Relaxed structures: NaNO2

Shear strain was applied to NaNO2 between [001] and [100]. The strain is the decrease of the right angle between them, in hundredths of a radian. Only the atoms relaxed in the strained cells.

NaNO2 (Imm2), +1.5% shear strain between [001] and [100], relaxed in PBEsol (VASP):
{"group": "Cm", "cell": {"a": 6.518, "b": 5.418, "c": 3.547, "beta": 122.11}, "sites": [["N", "2a", 0.1245, 0, 0.1268], ["Na", "2a", 0.0861, 0.5, 0.5843], ["O", "4b", 0.0002, 0.1965, 0]]}

NaNO2 (Imm2), +3% shear strain between [001] and [100], relaxed in PBEsol (VASP):
{"group": "Cm", "cell": {"a": 6.473, "b": 5.418, "c": 3.548, "beta": 121.5}, "sites": [["N", "2a", 0.1245, 0, 0.1289], ["Na", "2a", 0.0861, 0.5, 0.5827], ["O", "4b", 0.0003, 0.1965, 0.9998]]}

NaNO2 (Imm2), +4.5% shear strain between [001] and [100], relaxed in PBEsol (VASP):
{"group": "Cm", "cell": {"a": 6.429, "b": 5.418, "c": 3.548, "beta": 120.88}, "sites": [["N", "2a", 0.1243, 0, 0.1311], ["Na", "2a", 0.0861, 0.5, 0.5809], ["O", "4b", 0.0003, 0.1965, 0.9995]]}
